Relaxed structures from a DFT study of interstitial C in HfSiO4 (I41/amd)

They can include metastable forms and reference structures, such as a clean host or a free molecule. Learned potentials proposed many of the starting structures, and made any amorphous part.

A periodic cell (CHf42O168Si42), relaxed in r2SCAN:
253
Lattice="-13.1625 0 5.9708 -6.5812 -13.1625 0 3.2906 3.2906 14.927" pbc="T T T"
O -4.508 -8.218 0.33
O -6.504 -12.967 0.463
Si -3.288 -4.941 0.746
O -6.583 -10.308 1.122
C -0.033 0.193 1.721
O -9.758 -12.725 1.833
O -3.289 -6.158 1.823
O -3.302 -3.729 1.832
Si -6.582 -4.923 2.243
Hf -3.293 -1.661 2.257
Si -6.6 -11.277 2.4
O -7.794 -8.23 2.661
O -5.369 -8.23 2.658
O -5.366 -1.632 2.653
O -1.262 -1.924 2.758
O -11.943 -11.523 3.317
O -7.8 -4.921 3.319
O -5.367 -4.93 3.32
O -7.828 -11.278 3.438
O -5.355 -11.311 3.42
Si -6.58 -8.203 3.748
Hf -9.87 -4.928 3.732
Hf -3.297 -4.933 3.735
Si -6.588 -1.639 3.73
Hf -9.888 -11.499 3.756
O -9.874 -7.001 4.148
O -3.297 -7.006 4.145
O -3.273 -0.428 4.143
O -9.901 -9.432 4.151
O -9.881 -2.86 4.154
O -3.348 -2.868 4.168
O -13.166 -9.448 4.808
O -13.161 -7.007 4.802
O -6.585 -6.979 4.812
O -6.589 -2.853 4.811
O -6.587 -0.424 4.811
O -0.014 -0.413 4.769
O -6.577 -9.394 4.862
Hf -13.18 -11.523 5.232
Si -9.88 -8.216 5.229
Hf -13.162 -4.942 5.201
Hf -6.586 -4.921 5.226
Si -9.909 -1.644 5.237
Si -3.301 -1.641 5.232
Hf -6.588 -11.488 5.288
O -17.681 -11.47 5.584
O -15.253 -11.536 5.647
O -11.103 -11.518 5.645
O -11.095 -4.938 5.638
O -8.662 -4.932 5.638
O -4.515 -4.927 5.636
O -2.077 -4.921 5.635
O -8.673 -11.525 5.674
O -15.239 -8.235 6.305
O -11.094 -8.229 6.309
O -8.663 -8.218 6.308
O -4.504 -8.219 6.304
O -11.107 -1.684 6.345
O -8.677 -1.625 6.306
O -4.517 -1.623 6.311
O -2.082 -1.639 6.309
Si -16.493 -11.511 6.703
Si -9.895 -11.517 6.736
Hf -13.165 -8.258 6.715
Hf -6.584 -8.21 6.723
Si -9.877 -4.941 6.719
Si -3.295 -4.922 6.708
Hf -6.593 -1.643 6.714
Hf -13.167 -1.865 6.884
O -13.169 -10.317 7.132
O -6.594 -10.3 7.14
O -13.163 -6.235 7.141
O -6.589 -6.143 7.131
O -13.159 -3.867 7.118
O -6.591 -3.712 7.13
O -6.59 0.42 7.134
O -0.011 0.427 7.132
O -16.467 -10.299 7.79
O -9.889 -10.298 7.81
O -9.879 -6.157 7.798
O -3.29 -6.142 7.771
O -9.865 -3.731 7.806
O -3.295 -3.709 7.794
O -9.985 0.435 7.793
O -3.312 0.432 7.813
Si -13.168 -11.53 8.215
Hf -16.45 -8.228 8.212
Hf -9.876 -8.226 8.215
Hf -3.287 -8.219 8.19
Si -13.162 -5.047 8.236
Si -6.587 -4.928 8.21
Hf -9.873 -1.663 8.222
Hf -3.298 -1.636 8.215
Si -0.01 1.641 8.216
O -11.945 -8.251 8.634
O -14.382 -8.249 8.631
O -7.801 -8.237 8.619
O -5.369 -8.222 8.617
O -7.805 -1.641 8.622
O -5.373 -1.647 8.624
O -1.219 -1.645 8.626
O -11.916 -1.881 8.719
O -14.392 -11.53 9.283
O -11.955 -11.522 9.297
O -14.38 -4.982 9.304
O -11.947 -4.979 9.308
O -7.801 -4.929 9.289
O -5.367 -4.928 9.282
O -1.222 1.643 9.295
O 1.216 1.645 9.271
Hf -16.449 -11.505 9.719
Hf -9.873 -11.511 9.712
Si -13.164 -8.244 9.708
Si -6.584 -8.224 9.698
Hf -9.868 -4.937 9.712
Hf -3.291 -4.923 9.68
Si -13.171 -1.701 9.745
Si -6.587 -1.646 9.703
Si -0.002 -1.648 9.705
O -3.288 -6.993 10.03
O -16.436 -9.438 10.121
O -9.862 -9.441 10.125
O -9.864 -7.01 10.12
O -9.832 -2.871 10.137
O -3.291 -2.846 10.112
O -9.894 -0.43 10.11
O -3.291 -0.417 10.119
O -13.163 -9.458 10.787
O -6.565 -9.439 10.784
O -13.161 -7.027 10.79
O -6.623 -6.998 10.763
O -6.587 -2.861 10.783
O -6.587 -0.429 10.78
O -0.013 -0.432 10.784
O -13.156 -2.873 10.872
Si -3.292 -8.184 11.133
Si -16.449 -8.219 11.197
Si -9.863 -8.223 11.201
Hf -13.162 -4.95 11.22
Hf -6.583 -4.935 11.191
Si -9.871 -1.643 11.2
Si -3.29 -1.633 11.195
Hf -6.574 1.639 11.2
Hf 0.02 1.639 11.193
O -17.665 -11.529 11.636
O -15.232 -11.52 11.607
O -11.085 -4.939 11.619
O -8.652 -4.939 11.613
O -4.506 -4.904 11.591
O -2.072 -4.902 11.594
O -4.497 1.651 11.612
O -2.06 1.654 11.616
O -4.536 -8.014 12.166
O -15.231 -8.222 12.274
O -11.079 -8.224 12.279
O -8.646 -8.225 12.283
O -11.089 -1.638 12.279
O -8.654 -1.631 12.279
O -4.507 -1.629 12.273
O -2.072 -1.629 12.274
Hf -13.154 -8.236 12.688
Hf -6.573 -8.216 12.675
Si -9.866 -4.937 12.693
Si -3.29 -4.869 12.666
Hf -13.165 -1.658 12.705
Hf -6.58 -1.645 12.687
Hf -0.002 -1.637 12.688
Si -9.859 1.645 12.696
Si -3.277 1.657 12.69
O -13.147 -10.305 13.096
O -6.52 -10.3 13.102
O -13.157 -6.158 13.105
O -6.587 -6.144 13.098
O -13.163 -3.726 13.13
O -6.576 -3.715 13.101
O -6.567 0.428 13.097
O 0.017 0.432 13.117
O -16.441 -10.298 13.767
O -9.858 -10.292 13.771
O -9.862 -6.154 13.772
O -3.29 -6.064 13.763
O -9.866 -3.721 13.771
O -3.29 -3.667 13.758
O -9.854 0.426 13.77
O -3.278 0.443 13.771
Hf -3.285 -8.131 13.961
Hf -9.857 -8.224 14.187
Si -13.157 -4.947 14.193
Si -6.579 -4.931 14.18
Hf -9.868 -1.65 14.18
Hf -3.288 -1.619 14.183
Si -6.564 1.644 14.177
Si 0.04 1.652 14.194
O -14.367 -8.229 14.587
O -11.934 -8.241 14.591
O -7.773 -8.246 14.605
O -5.336 -8.201 14.556
O -7.79 -1.652 14.592
O -11.949 -1.646 14.595
O -5.359 -1.64 14.594
O -1.211 -1.64 14.592
O -7.784 1.647 15.243
O -14.376 -4.945 15.264
O -11.938 -4.941 15.265
O -7.792 -4.933 15.262
O -5.361 -4.926 15.261
O -5.352 1.647 15.259
O 1.243 1.633 15.301
O -1.19 1.668 15.266
Si -13.151 -8.227 15.668
Si -6.536 -8.222 15.664
Hf -9.867 -4.938 15.676
Hf -3.289 -4.907 15.662
Si -6.575 -1.647 15.673
Hf -9.865 1.623 15.657
Hf -3.281 1.656 15.672
O -9.868 -0.461 16.047
O -16.454 -9.443 16.084
O -9.867 -9.44 16.091
O -9.866 -7.01 16.09
O -9.869 -2.876 16.095
O -3.291 -2.85 16.092
O -3.284 -0.416 16.09
O -13.117 -7.002 16.735
O -6.57 -7.006 16.746
O -13.171 -9.44 16.756
O -13.156 -2.862 16.756
O -6.58 -2.862 16.755
O -6.568 -0.432 16.753
Si -9.871 -8.225 17.169
Hf -13.157 -4.937 17.166
Hf -6.582 -4.934 17.169
Si -9.871 -1.646 17.156
Hf -6.595 1.639 17.16
O -11.092 1.506 17.504
O -8.649 1.52 17.509
O -11.084 -4.935 17.579
O -8.652 -4.941 17.579
O -4.512 1.655 17.58
O -15.207 -8.025 18.137
O -11.082 -1.628 18.246
O -8.66 -1.628 18.245
O -11.087 -8.229 18.251
Hf -13.165 -8.216 18.643
Si -9.875 1.673 18.584
Si -9.87 -4.938 18.656
O -16.476 -10.02 19.143
O -13.149 -6.14 19.062
O -13.159 -3.709 19.075
O -6.642 2.863 19.076
O -9.873 0.538 19.765
Si -13.161 -4.93 20.149
O -11.939 -1.646 20.566

A periodic cell (CHf42O168Si42, charge -2), relaxed in r2SCAN:
253
Lattice="-13.1625 0 5.9708 -6.5812 -13.1625 0 3.2906 3.2906 14.927" pbc="T T T"
O -4.507 -8.21 0.311
Si -3.288 -4.935 0.753
O -6.598 -10.292 1.149
O -6.561 -12.717 1.155
O -9.889 -12.732 1.824
O -3.288 -6.148 1.833
O -3.29 -3.714 1.826
Si -6.587 -11.501 2.244
Si -6.577 -4.932 2.241
Hf -3.285 -1.641 2.243
O -5.369 -8.219 2.645
O -7.796 -8.217 2.654
O -5.367 -1.636 2.657
O -1.238 -1.633 2.672
O -11.949 -11.513 3.327
O -7.834 -11.532 3.295
O -7.794 -4.933 3.318
O -5.361 -4.932 3.318
O -5.439 -11.383 3.384
Hf -9.873 -11.517 3.743
Si -6.578 -8.216 3.733
Hf -9.866 -4.92 3.738
Hf -3.287 -4.945 3.734
Si -6.581 -1.632 3.743
O -9.867 -9.434 4.144
O -9.868 -7.004 4.148
O -3.297 -2.866 4.15
O -9.833 -2.85 4.116
O -3.285 -7.01 4.157
O -3.305 -0.431 4.152
O -13.165 -9.438 4.806
O -6.614 -9.413 4.832
O -13.151 -7.001 4.808
O -6.571 -6.994 4.806
O -6.573 -2.856 4.81
O -6.585 -0.418 4.823
O 0.017 -0.433 4.812
Hf -13.187 -11.515 5.245
Hf -6.548 -11.504 5.214
Si -9.871 -8.221 5.227
Hf -13.159 -4.926 5.23
Hf -6.578 -4.924 5.229
Si -9.888 -1.65 5.232
Si -3.301 -1.649 5.229
O -17.713 -11.263 5.484
O -15.277 -11.496 5.587
O -11.082 -11.501 5.636
O -8.648 -11.513 5.631
O -11.083 -4.932 5.635
O -8.655 -4.929 5.639
O -4.5 -4.939 5.635
O -2.068 -4.933 5.64
O -11.142 -1.828 6.226
O -15.222 -8.177 6.287
O -11.089 -8.229 6.302
O -8.656 -8.217 6.307
O -4.501 -8.244 6.295
O -8.65 -1.663 6.284
O -4.512 -1.651 6.312
O -2.078 -1.645 6.303
Si -16.557 -11.45 6.628
Si -9.862 -11.512 6.713
Hf -13.164 -8.227 6.718
Hf -6.579 -8.227 6.712
Si -9.871 -4.926 6.726
Si -3.285 -4.938 6.716
Hf -13.125 -1.65 6.735
Hf -6.6 -1.637 6.747
O -13.163 -10.297 7.115
O -6.586 -10.296 7.138
O -13.151 -6.155 7.134
O -6.581 -6.157 7.133
O -13.198 -3.735 7.118
O -6.545 -3.736 7.109
O -0.005 0.422 7.142
O -6.49 0.446 7.153
O -16.374 -10.224 7.706
C -10.34 0.389 7.699
O -9.853 -10.295 7.794
O -9.871 -6.167 7.784
O -3.287 -6.158 7.788
O -9.869 -3.742 7.823
O -3.282 -3.723 7.799
O -3.264 0.431 7.79
O -8.884 0.332 8.133
Si -13.148 -11.488 8.235
Hf -16.441 -8.245 8.222
Hf -9.868 -8.223 8.212
Hf -3.292 -8.246 8.188
Si -13.165 -4.936 8.211
Si -6.575 -4.935 8.207
Hf -9.839 -1.565 8.228
Hf -3.284 -1.638 8.206
Si 0.003 1.645 8.209
O -14.36 -8.209 8.629
O -11.936 -8.23 8.627
O -7.796 -8.222 8.625
O -5.365 -8.225 8.616
O -11.982 -1.752 8.616
O -7.72 -1.837 8.627
O -5.316 -1.642 8.649
O -1.212 -1.644 8.626
O -11.888 -11.517 9.276
O -14.381 -4.931 9.29
O -11.953 -4.937 9.295
O -7.784 -4.942 9.296
O -5.357 -4.93 9.285
O -1.207 1.649 9.297
O 1.218 1.645 9.291
O -14.256 -11.263 9.405
Hf -16.443 -11.628 9.532
Hf -9.865 -11.513 9.706
Si -13.148 -8.215 9.712
Si -6.577 -8.224 9.7
Hf -9.87 -4.916 9.687
Hf -3.289 -4.937 9.698
Si -13.166 -1.656 9.705
Si -6.546 -1.674 9.714
Si -0.001 -1.639 9.708
O -16.455 -9.451 10.075
O -9.86 -9.438 10.124
O -9.869 -7.004 10.114
O -3.312 -7.008 10.097
O -3.275 -2.862 10.124
O -3.266 -0.424 10.121
O -9.874 -2.917 10.188
O -9.939 -0.465 10.212
O -13.091 -9.394 10.833
O -6.581 -9.44 10.78
O -13.162 -6.988 10.782
O -6.574 -7.01 10.782
O -13.183 -2.86 10.804
O -6.53 -2.866 10.823
O -6.593 -0.433 10.77
O -0.003 -0.423 10.789
Hf -13.17 -11.491 11.198
Si -16.45 -8.264 11.172
Si -9.866 -8.216 11.196
Si -3.31 -8.229 11.168
Hf -13.156 -4.927 11.201
Hf -6.581 -4.934 11.2
Si -9.886 -1.69 11.236
Si -3.28 -1.641 11.197
Hf 0.008 1.651 11.195
O -17.681 -11.53 11.638
O -11.091 -4.952 11.625
O -8.645 -4.953 11.624
O -4.506 -4.928 11.6
O -2.074 -4.935 11.608
O -4.491 1.647 11.61
O -2.058 1.651 11.621
O 2.073 1.662 11.604
O -15.175 -11.56 11.681
O -15.236 -8.247 12.265
O -11.073 -8.206 12.288
O -8.648 -8.22 12.275
O -4.517 -8.225 12.262
O -11.092 -1.695 12.329
O -8.656 -1.671 12.308
O -4.496 -1.633 12.278
O -2.067 -1.637 12.281
Hf -13.158 -8.225 12.687
Hf -6.582 -8.224 12.691
Si -9.868 -4.941 12.692
Si -3.295 -4.924 12.683
Hf -13.16 -1.64 12.693
Hf -6.582 -1.638 12.694
Hf 0.005 -1.634 12.693
Si -9.86 1.625 12.67
Si -3.282 1.65 12.691
O -13.135 -10.294 13.122
O -6.575 -10.294 13.107
O -13.165 -6.151 13.108
O -6.573 -6.151 13.107
O -13.165 -3.716 13.113
O -6.574 -3.719 13.115
O -6.544 0.417 13.123
O 0.01 0.436 13.109
O -16.449 -10.317 13.765
O -9.865 -10.296 13.771
O -9.865 -6.154 13.777
O -3.329 -6.137 13.757
O -9.865 -3.731 13.782
O -3.289 -3.707 13.761
O -9.88 0.42 13.783
O -3.281 0.435 13.774
Hf -9.872 -8.222 14.184
Hf -3.295 -8.215 14.155
Si -13.161 -4.934 14.185
Si -6.575 -4.935 14.188
Hf -9.869 -1.645 14.195
Hf -3.287 -1.638 14.182
Si -6.568 1.642 14.187
Si 0.013 1.652 14.189
O -14.383 -8.226 14.59
O -11.944 -8.218 14.597
O -7.802 -8.222 14.595
O -5.374 -8.222 14.592
O -5.355 -1.651 14.6
O -11.942 -1.642 14.616
O -7.791 -1.647 14.606
O -1.216 -1.637 14.6
O -14.377 -4.934 15.263
O -11.943 -4.933 15.263
O -7.792 -4.938 15.265
O -5.361 -4.93 15.268
O -7.789 1.641 15.262
O -5.355 1.648 15.272
O -1.212 1.65 15.261
O 1.225 1.656 15.269
Si -13.167 -8.225 15.668
Si -6.587 -8.222 15.677
Hf -9.866 -4.934 15.676
Hf -3.281 -4.937 15.67
Si -6.573 -1.645 15.678
Hf -9.867 1.642 15.659
Hf -3.286 1.654 15.682
O -16.476 -9.446 16.064
O -9.865 -9.435 16.087
O -9.865 -7.005 16.091
O -9.862 -2.861 16.094
O -3.287 -2.856 16.086
O -9.871 -0.428 16.097
O -3.287 -0.422 16.093
O -13.161 -9.442 16.744
O -13.165 -7.001 16.739
O -6.59 -7.003 16.751
O -13.168 -2.855 16.756
O -6.574 -2.859 16.759
O -6.572 -0.426 16.75
Si -9.869 -8.222 17.172
Hf -13.157 -4.925 17.167
Hf -6.575 -4.933 17.172
Si -9.867 -1.644 17.172
Hf -6.582 1.651 17.177
O -11.078 -4.917 17.573
O -8.649 -4.932 17.582
O -8.659 1.639 17.575
O -4.503 1.667 17.585
O -15.249 -8.235 18.19
O -11.092 -8.222 18.234
O -11.088 -1.653 18.245
O -8.65 -1.639 18.247
Hf -13.173 -8.203 18.637
Si -9.867 -4.929 18.66
Si -9.874 1.649 18.659
O -13.119 -6.104 19.032
O -13.167 -3.694 19.067
O -6.624 2.872 19.082
O -9.917 0.42 19.718
O -9.859 2.871 19.732
Si -13.152 -4.913 20.144
O -11.949 -1.65 20.564

A periodic cell (CHf42O168Si42, charge -1, atomic moments summing to 0.6 μB), relaxed in r2SCAN:
253
Lattice="-13.1625 0 5.9708 -6.5812 -13.1625 0 3.2906 3.2906 14.927" pbc="T T T"
O -4.503 -8.229 0.319
Si -3.29 -4.932 0.751
O -6.56 -12.727 1.145
O -6.585 -10.298 1.158
O -9.88 -12.732 1.828
O -3.29 -6.15 1.829
O -3.292 -3.717 1.83
Si -6.563 -11.518 2.239
Si -6.578 -4.938 2.242
Hf -3.289 -1.642 2.243
O -5.36 -8.224 2.649
O -7.791 -8.223 2.653
O -5.368 -1.636 2.661
O -1.238 -1.637 2.669
O -11.945 -11.517 3.329
O -7.795 -11.534 3.308
O -5.368 -11.47 3.345
O -7.795 -4.94 3.319
O -5.362 -4.938 3.32
Hf -9.867 -11.52 3.736
Si -6.574 -8.226 3.732
Hf -9.868 -4.929 3.734
Hf -3.289 -4.936 3.736
Si -6.585 -1.636 3.745
O -9.863 -9.443 4.143
O -9.867 -7.012 4.146
O -3.288 -7.013 4.149
O -9.83 -2.856 4.111
O -3.298 -2.864 4.152
O -3.301 -0.43 4.152
O -13.163 -9.443 4.809
O -6.588 -9.437 4.816
O -13.158 -7.008 4.813
O -6.573 -7.008 4.811
O -6.577 -2.86 4.812
O -6.594 -0.422 4.829
O 0.012 -0.441 4.813
Hf -13.181 -11.515 5.24
Hf -6.56 -11.521 5.212
Si -9.869 -8.229 5.225
Hf -13.163 -4.932 5.229
Hf -6.579 -4.932 5.228
Si -9.889 -1.664 5.231
Si -3.301 -1.647 5.231
O -11.083 -11.51 5.637
O -8.648 -11.519 5.629
O -15.279 -11.449 5.599
O -11.086 -4.944 5.634
O -8.656 -4.941 5.638
O -4.501 -4.943 5.635
O -2.072 -4.937 5.641
O -11.144 -1.848 6.228
O -15.231 -8.208 6.301
O -11.087 -8.236 6.301
O -8.653 -8.23 6.303
O -4.502 -8.233 6.303
O -8.66 -1.678 6.299
O -4.515 -1.649 6.312
O -2.08 -1.646 6.306
Si -16.566 -11.378 6.61
Si -9.862 -11.518 6.712
Hf -13.16 -8.229 6.718
Hf -6.581 -8.232 6.713
Si -9.873 -4.948 6.722
Si -3.288 -4.938 6.718
Hf -13.138 -1.661 6.729
Hf -6.598 -1.652 6.745
O -13.156 -10.301 7.123
O -6.58 -10.303 7.13
O -13.158 -6.163 7.137
O -6.583 -6.163 7.134
O -13.199 -3.742 7.12
O -6.55 -3.742 7.111
O 0.004 0.424 7.131
O -6.532 0.438 7.16
C -10.258 0.314 7.559
O -16.413 -10.266 7.788
O -9.852 -10.302 7.793
O -9.873 -6.179 7.787
O -3.289 -6.155 7.794
O -9.869 -3.762 7.823
O -3.285 -3.723 7.8
O -3.266 0.428 7.792
O -8.977 0.31 8.136
Si -13.141 -11.494 8.234
Hf -16.442 -8.225 8.222
Hf -9.868 -8.233 8.212
Hf -3.293 -8.235 8.2
Si -13.168 -4.943 8.213
Si -6.579 -4.942 8.209
Hf -9.853 -1.652 8.239
Hf -3.286 -1.642 8.209
Si 0.008 1.642 8.206
O -14.367 -8.223 8.634
O -11.939 -8.235 8.627
O -7.797 -8.231 8.623
O -5.367 -8.23 8.618
O -7.733 -1.836 8.633
O -11.982 -1.747 8.618
O -5.325 -1.644 8.646
O -1.213 -1.644 8.626
O -11.894 -11.521 9.285
O -14.383 -4.939 9.293
O -11.954 -4.944 9.296
O -7.789 -4.945 9.297
O -5.362 -4.935 9.288
O -1.203 1.644 9.291
O 1.223 1.642 9.287
O -14.27 -11.307 9.397
Hf -16.395 -11.55 9.694
Si -13.149 -8.222 9.713
Si -6.581 -8.229 9.7
Hf -9.872 -4.933 9.697
Hf -3.292 -4.935 9.702
Si -13.171 -1.664 9.706
Si -6.551 -1.678 9.715
Si -0.002 -1.641 9.71
Hf -3.274 1.643 9.704
O -16.442 -9.45 10.114
O -9.862 -9.446 10.123
O -9.87 -7.012 10.117
O -3.314 -7.011 10.1
O -3.278 -2.863 10.125
O -3.269 -0.427 10.121
O -9.885 -2.9 10.172
O -9.968 -0.441 10.201
O -13.105 -9.409 10.827
O -6.583 -9.445 10.781
O -13.162 -6.998 10.785
O -6.579 -7.014 10.783
O -13.188 -2.867 10.804
O -6.532 -2.868 10.825
O -6.597 -0.434 10.768
O -0.003 -0.425 10.789
Hf -13.14 -11.501 11.199
Si -16.448 -8.239 11.192
Si -9.869 -8.226 11.197
Si -3.313 -8.232 11.172
Hf -13.16 -4.933 11.203
Hf -6.583 -4.939 11.201
Si -9.897 -1.675 11.232
Si -3.283 -1.643 11.199
Hf 0.009 1.647 11.197
O -17.668 -11.512 11.621
O -15.223 -11.541 11.623
O -11.091 -4.953 11.622
O -8.651 -4.951 11.619
O -4.509 -4.93 11.601
O -2.076 -4.94 11.61
O -4.488 1.642 11.615
O -2.058 1.648 11.617
O 2.074 1.657 11.603
O -15.233 -8.231 12.275
O -11.076 -8.217 12.286
O -8.652 -8.226 12.277
O -4.52 -8.227 12.265
O -11.098 -1.693 12.327
O -8.662 -1.659 12.294
O -4.501 -1.632 12.278
O -2.07 -1.64 12.283
Hf -13.156 -8.226 12.691
Hf -6.588 -8.228 12.69
Si -9.871 -4.944 12.694
Si -3.298 -4.928 12.683
Hf -13.165 -1.649 12.696
Hf -6.585 -1.648 12.694
Hf 0.002 -1.636 12.694
Si -9.868 1.632 12.688
Si -3.275 1.646 12.694
O -13.152 -10.306 13.11
O -6.578 -10.297 13.107
O -13.164 -6.156 13.109
O -6.578 -6.155 13.106
O -13.166 -3.722 13.114
O -6.58 -3.723 13.116
O -6.568 0.423 13.106
O 0.006 0.435 13.108
O -16.44 -10.31 13.766
O -9.863 -10.299 13.772
O -9.869 -6.158 13.777
O -3.337 -6.141 13.759
O -9.866 -3.733 13.781
O -3.289 -3.712 13.763
O -9.873 0.42 13.776
O -3.279 0.431 13.775
Hf -9.872 -8.226 14.187
Hf -3.31 -8.219 14.152
Si -13.163 -4.94 14.187
Si -6.579 -4.94 14.189
Hf -9.873 -1.654 14.194
Hf -3.289 -1.642 14.183
Si -6.574 1.637 14.187
Si 0.008 1.65 14.189
O -14.383 -8.234 14.594
O -11.945 -8.231 14.595
O -7.803 -8.224 14.598
O -5.375 -8.222 14.593
O -7.795 -1.651 14.601
O -5.36 -1.65 14.596
O -11.944 -1.644 14.616
O -1.218 -1.637 14.601
O -14.379 -4.94 15.266
O -11.946 -4.937 15.266
O -7.795 -4.945 15.268
O -5.363 -4.935 15.268
O -7.793 1.638 15.263
O -5.357 1.641 15.266
O -1.215 1.649 15.263
O 1.221 1.651 15.269
Si -13.165 -8.233 15.669
Si -6.586 -8.225 15.678
Hf -9.867 -4.939 15.679
Hf -3.286 -4.941 15.67
Si -6.577 -1.65 15.675
Hf -9.867 1.639 15.671
Hf -3.287 1.649 15.683
O -16.48 -9.449 16.067
O -9.865 -9.44 16.088
O -9.869 -7.01 16.094
O -9.864 -2.865 16.092
O -3.285 -2.862 16.087
O -9.873 -0.432 16.094
O -3.29 -0.427 16.094
O -13.16 -9.448 16.749
O -13.162 -7.01 16.741
O -6.576 -0.43 16.747
O -6.582 -7.008 16.755
O -13.171 -2.857 16.758
O -6.576 -2.863 16.757
Si -9.867 -8.227 17.174
Hf -13.159 -4.927 17.168
Hf -6.575 -4.937 17.171
Si -9.87 -1.648 17.172
Hf -6.581 1.642 17.176
O -11.079 -4.921 17.574
O -8.649 -4.937 17.585
O -8.658 1.634 17.578
O -4.505 1.664 17.584
O -15.25 -8.242 18.193
O -11.09 -8.23 18.241
O -11.09 -1.657 18.245
O -8.652 -1.644 18.248
Hf -13.173 -8.204 18.627
Si -9.868 -4.934 18.661
Si -9.875 1.643 18.659
O -13.122 -6.107 19.028
O -13.166 -3.695 19.074
O -6.621 2.873 19.098
O -9.921 0.415 19.72
O -9.86 2.865 19.732
Si -13.153 -4.918 20.142
O -14.433 -7.951 20.412
O -11.951 -1.651 20.565
